Relaxed structures: Ti5Rh4Pt

Films of Ti5Rh4Pt were cut with (110) or (101) faces. Each has the bulk's composition, and bare surfaces. Indices refer to the conventional cell of the ordered crystal (P4/mmm). On the tetragonal axes of the simpler crystal in which Rh and Pt aren't told apart, (110) is of the type {110} and (101) is of the type {501}. The in-plane lattice was held at the bulk's, and all atoms relaxed.

The (101) surface of Ti5Rh4Pt (P4/mmm), 11.4 Å film, relaxed in r2SCAN:
40
Lattice="17.6059 0 0 0 2.927 0 0 0 23.8506" pbc="T T F"
Rh 1.696 1.463 6.631
Ti 10.362 0 6.793
Rh 4.754 1.463 7.148
Ti 13.905 0 7.163
Ti 17.43 0 7.473
Pt 8.351 1.463 7.656
Rh 11.975 1.463 8.115
Ti 3.037 0 8.207
Ti 6.272 0 8.558
Rh 15.526 1.463 8.6
Ti 9.869 0 9.331
Rh 0.857 1.463 9.331
Ti 13.427 0 9.828
Rh 4.627 1.463 10.046
Pt 7.566 1.463 10.469
Ti 16.652 0 10.562
Ti 2.523 0 10.986
Rh 11.549 1.463 11.024
Rh 14.555 1.463 11.645
Ti 5.795 0 11.927
Ti 9.431 0 11.924
Rh 0.671 1.463 12.205
Rh 3.677 1.463 12.827
Ti 12.703 0 12.865
Ti 16.18 0 13.289
Pt 7.66 1.463 13.382
Rh 10.599 1.463 13.805
Ti 1.799 0 14.022
Ti 5.356 0 14.519
Rh 14.369 1.463 14.52
Ti 8.954 0 15.292
Rh 17.306 1.463 15.251
Ti 12.188 0 15.643
Rh 3.251 1.463 15.735
Pt 6.875 1.463 16.194
Ti 15.401 0 16.378
Ti 1.321 0 16.687
Rh 10.472 1.463 16.703
Ti 4.864 0 17.058
Rh 13.53 1.463 17.22

The (101) surface of Ti5Rh4Pt (P4/mmm), 11.4 Å film, relaxed in PBEsol:
40
Lattice="17.6107 0 0 0 2.8957 0 0 0 23.8506" pbc="T T F"
Rh 1.696 1.448 6.7
Ti 10.389 0 6.763
Ti 13.882 0 7.218
Rh 4.724 1.448 7.174
Ti 17.427 0 7.519
Pt 8.378 1.448 7.683
Rh 11.91 1.448 8.165
Ti 3.028 0 8.278
Ti 6.269 0 8.534
Rh 15.52 1.448 8.648
Ti 9.863 0 9.366
Rh 0.87 1.448 9.37
Ti 13.44 0 9.824
Rh 4.645 1.448 10.048
Pt 7.582 1.448 10.46
Ti 16.65 0 10.575
Ti 2.531 0 11.021
Rh 11.529 1.448 11.019
Rh 14.575 1.448 11.643
Ti 5.802 0 11.897
Ti 9.428 0 11.954
Rh 0.655 1.448 12.208
Ti 12.699 0 12.829
Rh 3.701 1.448 12.832
Ti 16.191 0 13.276
Pt 7.648 1.448 13.39
Rh 10.585 1.448 13.802
Ti 1.79 0 14.026
Ti 5.367 0 14.485
Rh 14.36 1.448 14.48
Rh 17.321 1.448 15.202
Ti 8.961 0 15.316
Ti 12.202 0 15.572
Rh 3.32 1.448 15.686
Pt 6.852 1.448 16.168
Ti 15.414 0 16.331
Ti 1.348 0 16.632
Rh 10.506 1.448 16.676
Ti 4.841 0 17.088
Rh 13.534 1.448 17.151
